Crystal record: BeCoCrO4 (Pnma)

The starting structure is that of BeCr2O4 (Pnma), with the Cr on one of its sites replaced by Co.

VASP relaxed the atoms and the lattice in PBE+U, with PBE PAW potentials (Be, O, Cr_pv, Co), a 520 eV cutoff, Gaussian smearing of 0.05 eV, U = 3.7 eV on Cr d, U = 3.32 eV on Co d and 2×4×5 k-points along the computed cell's own vectors. r2SCAN was run once at that geometry, with no U, from the same starting spins. Its potential for Cr has the 3p shell in the core. The spins are collinear and spin–orbit coupling is left out, so no moment has an orbital part. An atom's moment is the part within a sphere round it, so the atoms' moments needn't add up to the cell's. In a test, such moments on V to Ni lay typically 0.2 to 0.4 μB from measured ordered moments. In a test, a search of spin orders like the one below ended with antiparallel spins for three in four known antiferromagnets, and with parallel ones for seven in eight ferromagnets.

Computing times, on virtual CPUs of a shared Intel Xeon server
Method | k-points | Work | Runs | Total CPU time
PBE+U (VASP) | 2×4×5 | 1 cell of 28 atoms, relaxed | 16 | 16 h
r2SCAN (VASP) | 2×4×5 | 1 cell of 28 atoms, fixed geometry | 1 | 77 min
A total includes any relaxation, mostly from another method's geometry, and further runs for band edges, spin states, other properties or references, whose cells and meshes can differ.

The PBE+U formation energy is against the pure elements, each relaxed by the same method but with no U on Cr or Co. It includes the fitted corrections of Wang et al. (2021) that the Materials Project uses: −0.687 eV for each O, −1.999 eV for each Cr and −1.638 eV for each Co. In a test on known compounds, such values lay typically 0.05 eV per atom from measured enthalpies, and over 0.18 in one case of ten. It doesn't show whether the crystal is stable against other compounds.

The crystal is orthorhombic (Pnma). Its 28-atom cell in JSON:
{"lattice_angstrom": [[9.8213, 0.0, 0.0], [0.0, 5.6477, 0.0], [0.0, 0.0, 4.5121]], "species": ["Be", "Be", "Be", "Be", "O", "O", "O", "O", "O", "O", "O", "O", "O", "O", "O", "O", "O", "O", "O", "O", "Cr", "Cr", "Cr", "Cr", "Co", "Co", "Co", "Co"], "fractional": [[0.0857, 0.25, 0.4281], [0.5857, 0.25, 0.0719], [0.9143, 0.75, 0.5719], [0.4143, 0.75, 0.9281], [0.0868, 0.25, 0.7807], [0.5868, 0.25, 0.7193], [0.9132, 0.75, 0.2193], [0.4132, 0.75, 0.2807], [0.4375, 0.25, 0.2454], [0.9375, 0.25, 0.2546], [0.5625, 0.75, 0.7546], [0.0625, 0.75, 0.7454], [0.1579, 0.4785, 0.2591], [0.6579, 0.0215, 0.2409], [0.8421, 0.9785, 0.7409], [0.3421, 0.5215, 0.7591], [0.8421, 0.5215, 0.7409], [0.3421, 0.9785, 0.7591], [0.1579, 0.0215, 0.2591], [0.6579, 0.4785, 0.2409], [0.2673, 0.25, 0.9992], [0.7673, 0.25, 0.5008], [0.7327, 0.75, 0.0008], [0.2327, 0.75, 0.4992], [0.0, 0.0, 0.0], [0.5, 0.5, 0.5], [0.0, 0.5, 0.0], [0.5, 0.0, 0.5]]}

Spin moments in μB, in the same order of atoms:
PBE+U: 0.01 0.01 0.01 0.01 −0.02 −0.02 −0.02 −0.02 −0.03 −0.03 −0.03 −0.03 −0.04 −0.04 −0.04 −0.04 −0.04 −0.04 −0.04 −0.04 2.96 2.96 2.96 2.96 0.07 0.07 0.07 0.07
r2SCAN: 0.01 0.01 0.01 0.01 −0.02 −0.02 −0.02 −0.02 −0.02 −0.02 −0.02 −0.02 −0.02 −0.02 −0.02 −0.02 −0.02 −0.02 −0.02 −0.02 2.90 2.90 2.90 2.90 0.09 0.09 0.09 0.09

Property | Method and value
Net spin moment of the 28-atom cell | PBE+U gives 12.00 μB, r2SCAN gives 12.00 μB
Formation energy | PBE+U gives −2.232 eV/atom
Volume | PBE+U gives 8.94 Å³ per atom

In PBE+U the state given has parallel spins, and a gap at the computed k-points. Its spins started with sizes of 4 μB on Cr and 0.6 μB on Co. The crystal was first relaxed from a start with parallel spins, and two other patterns of signs were then tried at that geometry. The first state is the one given. The nearest other had antiparallel spins that cancel, and lay within 1 meV per atom of Cr of it, above or below. So small a difference leaves the true order open. The same was done from high starting moments on Co, which ended 81 meV per atom higher, with up to 3.1 μB on Co. The relaxation kept the symmetry of the atoms and their starting spins. Any distortions of under 0.02 Å were then averaged out.